Relaxed structures: MoCrB2

In MoCrB2, every Cr atom was replaced by V, Mn, W or Re. Each began in the structure of MoCrB2, and the atoms and the lattice relaxed within its symmetry.

MoWB2 (I41md), held on the lattice of MoCrB2, relaxed in PBE (VASP):
{"group": "I4_1md", "cell": {"a": 3.03, "c": 16.439}, "sites": [["B", "4a", 0, 0, 0.5941], ["B", "4a", 0, 0, 0.9059], ["Mo", "4a", 0, 0, 0.4474], ["W", "4a", 0, 0, 0.0526]]}
